Relaxed structures: LaAl2Ge2

In LaAl2Ge2, one Al atom in 12 was replaced by Zn or Cd. All runs used one cell of 30 atoms, in which the atoms and the lattice relaxed.

LaAl2Ge2 (P-3m1), relaxed in r2SCAN (VASP):
{"group": "P-3m1", "cell": {"a": 4.271, "c": 7.081}, "sites": [["Al", "2d", "1/3", "2/3", 0.6353], ["Ge", "2d", "1/3", "2/3", 0.2729], ["La", "1a", 0, 0, 0]]}

Zn substituting for Al in LaAl2Ge2 (P-3m1), 1 in 12, relaxed in r2SCAN (VASP):
{"group": "P31m", "cell": {"a": 7.384, "c": 14.192}, "sites": [["Al", "1a", 0, 0, 0.317], ["Al", "2b", "1/3", "2/3", 0.3167], ["Al", "2b", "1/3", "2/3", 0.818], ["Al", "3c", 0, 0.3294, 0.684], ["Al", "3c", 0, 0.3336, 0.1824], ["Ge", "1a", 0, 0, 0.1364], ["Ge", "1a", 0, 0, 0.633], ["Ge", "2b", "1/3", "2/3", 0.1358], ["Ge", "2b", "1/3", "2/3", 0.6361], ["Ge", "3c", 0, 0.3335, 0.363], ["Ge", "3c", 0, 0.3345, 0.8648], ["La", "3c", 0, 0.6669, 0.4996], ["La", "3c", 0, 0.6683, 0.9994], ["Zn", "1a", 0, 0, 0.8208]]}

Zn substituting for Al in LaAl2Ge2 (P-3m1), 1 in 12, relaxed in PBEsol (VASP):
{"group": "P31m", "cell": {"a": 7.365, "c": 13.972}, "sites": [["Al", "1a", 0, 0, 0.3185], ["Al", "2b", "1/3", "2/3", 0.3181], ["Al", "2b", "1/3", "2/3", 0.8197], ["Al", "3c", 0, 0.3297, 0.6824], ["Al", "3c", 0, 0.3336, 0.181], ["Ge", "1a", 0, 0, 0.1345], ["Ge", "1a", 0, 0, 0.6314], ["Ge", "2b", "1/3", "2/3", 0.1338], ["Ge", "2b", "1/3", "2/3", 0.6341], ["Ge", "3c", 0, 0.3328, 0.8666], ["Ge", "3c", 0, 0.3336, 0.365], ["La", "3c", 0, 0.6671, 0.4996], ["La", "3c", 0, 0.6676, 0.9995], ["Zn", "1a", 0, 0, 0.822]]}

Cd substituting for Al in LaAl2Ge2 (P-3m1), 1 in 12, relaxed in r2SCAN (VASP):
{"group": "P31m", "cell": {"a": 7.425, "c": 14.209}, "sites": [["Al", "1a", 0, 0, 0.6821], ["Al", "2b", "1/3", "2/3", 0.1833], ["Al", "2b", "1/3", "2/3", 0.683], ["Al", "3c", 0, 0.6659, 0.8175], ["Al", "3c", 0, 0.6695, 0.3169], ["Cd", "1a", 0, 0, 0.177], ["Ge", "1a", 0, 0, 0.3724], ["Ge", "1a", 0, 0, 0.862], ["Ge", "2b", "1/3", "2/3", 0.3651], ["Ge", "2b", "1/3", "2/3", 0.8635], ["Ge", "3c", 0, 0.6512, 0.1335], ["Ge", "3c", 0, 0.6663, 0.6375], ["La", "3c", 0, 0.3299, 0.9984], ["La", "3c", 0, 0.3334, 0.5018]]}

Cd substituting for Al in LaAl2Ge2 (P-3m1), 1 in 12, relaxed in PBEsol (VASP):
{"group": "P31m", "cell": {"a": 7.406, "c": 13.983}, "sites": [["Al", "1a", 0, 0, 0.3194], ["Al", "2b", "1/3", "2/3", 0.3184], ["Al", "2b", "1/3", "2/3", 0.8184], ["Al", "3c", 0, 0.33, 0.6816], ["Al", "3c", 0, 0.3341, 0.1812], ["Cd", "1a", 0, 0, 0.8229], ["Ge", "1a", 0, 0, 0.1362], ["Ge", "1a", 0, 0, 0.6251], ["Ge", "2b", "1/3", "2/3", 0.1345], ["Ge", "2b", "1/3", "2/3", 0.6332], ["Ge", "3c", 0, 0.3335, 0.3646], ["Ge", "3c", 0, 0.3465, 0.8686], ["La", "3c", 0, 0.6658, 0.4983], ["La", "3c", 0, 0.6698, 0.0016]]}
